Relaxed structures: La2Ni4AgGe3

In La2Ni4AgGe3, one Ge atom in 9 (4-fold site) was replaced by Ga or As. All runs used one cell of 30 atoms, in which the atoms and the lattice relaxed.

La2Ni4AgGe3 (C222), relaxed in r2SCAN:
{"group": "C222", "cell": {"a": 5.981, "b": 6.003, "c": 9.719}, "sites": [["Ag", "2c", 0, 0.5, 0.5], ["Ge", "2d", 0, 0, 0.5], ["Ge", "4k", 0.25, 0.25, 0.88], ["La", "4k", 0.25, 0.25, 0.2456], ["Ni", "2a", 0, 0, 0], ["Ni", "2b", 0, 0.5, 0], ["Ni", "4k", 0.25, 0.25, 0.6373]]}

La2Ni4AgGe3 (C222), relaxed in PBEsol:
{"group": "C222", "cell": {"a": 5.917, "b": 5.936, "c": 9.683}, "sites": [["Ag", "2c", 0, 0.5, 0.5], ["Ge", "2d", 0, 0, 0.5], ["Ge", "4k", 0.25, 0.25, 0.8797], ["La", "4k", 0.25, 0.25, 0.2456], ["Ni", "2a", 0, 0, 0], ["Ni", "2b", 0, 0.5, 0], ["Ni", "4k", 0.25, 0.25, 0.6384]]}

Ga substituting for Ge (4-fold site) in La2Ni4AgGe3 (C222), 1 in 9, relaxed in r2SCAN:
{"group": "C222", "cell": {"a": 5.955, "b": 17.943, "c": 9.812}, "sites": [["Ag", "2c", 0, 0.5, 0.5], ["Ag", "4h", 0, 0.1623, 0.5], ["Ga", "2d", 0, 0, 0.5], ["Ge", "4h", 0, 0.3338, 0.5], ["Ge", "4k", 0.25, 0.25, 0.1237], ["Ge", "8l", 0.2487, 0.0843, 0.883], ["La", "4k", 0.25, 0.25, 0.7519], ["La", "8l", 0.2496, 0.4169, 0.2425], ["Ni", "2a", 0, 0, 0], ["Ni", "2b", 0, 0.5, 0], ["Ni", "4g", 0, 0.1692, 0], ["Ni", "4g", 0, 0.3317, 0], ["Ni", "4k", 0.25, 0.25, 0.3669], ["Ni", "8l", 0.2419, 0.4157, 0.6434]]}

Ga substituting for Ge (4-fold site) in La2Ni4AgGe3 (C222), 1 in 9, relaxed in PBEsol:
{"group": "C222", "cell": {"a": 5.866, "b": 17.696, "c": 9.842}, "sites": [["Ag", "2c", 0, 0.5, 0.5], ["Ag", "4h", 0, 0.1613, 0.5], ["Ga", "2d", 0, 0, 0.5], ["Ge", "4h", 0, 0.3346, 0.5], ["Ge", "4k", 0.25, 0.25, 0.1262], ["Ge", "8l", 0.2489, 0.0849, 0.8839], ["La", "4k", 0.25, 0.25, 0.7499], ["La", "8l", 0.2496, 0.4172, 0.2421], ["Ni", "2a", 0, 0, 0], ["Ni", "2b", 0, 0.5, 0], ["Ni", "4g", 0, 0.1702, 0], ["Ni", "4g", 0, 0.3305, 0], ["Ni", "4k", 0.25, 0.25, 0.3668], ["Ni", "8l", 0.2416, 0.4161, 0.6465]]}

As substituting for Ge (4-fold site) in La2Ni4AgGe3 (C222), 1 in 9, relaxed in r2SCAN:
{"group": "C222", "cell": {"a": 5.986, "b": 18.026, "c": 9.695}, "sites": [["Ag", "2c", 0, 0.5, 0.5], ["Ag", "4h", 0, 0.1706, 0.5], ["As", "2d", 0, 0, 0.5], ["Ge", "4h", 0, 0.3334, 0.5], ["Ge", "4k", 0.25, 0.25, 0.1163], ["Ge", "8l", 0.2499, 0.4176, 0.8776], ["La", "4k", 0.25, 0.25, 0.7571], ["La", "8l", 0.25, 0.0837, 0.2469], ["Ni", "2a", 0, 0, 0], ["Ni", "2b", 0, 0.5, 0], ["Ni", "4g", 0, 0.1645, 0], ["Ni", "4g", 0, 0.3354, 0], ["Ni", "4k", 0.25, 0.25, 0.3583], ["Ni", "8l", 0.2451, 0.0833, 0.6328]]}

As substituting for Ge (4-fold site) in La2Ni4AgGe3 (C222), 1 in 9, relaxed in PBEsol:
{"group": "C222", "cell": {"a": 5.921, "b": 17.855, "c": 9.642}, "sites": [["Ag", "2c", 0, 0.5, 0.5], ["Ag", "4h", 0, 0.1715, 0.5], ["As", "2d", 0, 0, 0.5], ["Ge", "4h", 0, 0.3328, 0.5], ["Ge", "4k", 0.25, 0.25, 0.1144], ["Ge", "8l", 0.2498, 0.4181, 0.8763], ["La", "4k", 0.25, 0.25, 0.7579], ["La", "8l", 0.2497, 0.0839, 0.2478], ["Ni", "2a", 0, 0, 0], ["Ni", "2b", 0, 0.5, 0], ["Ni", "4g", 0, 0.1634, 0], ["Ni", "4g", 0, 0.3364, 0], ["Ni", "4k", 0.25, 0.25, 0.3553], ["Ni", "8l", 0.2442, 0.0835, 0.6328]]}
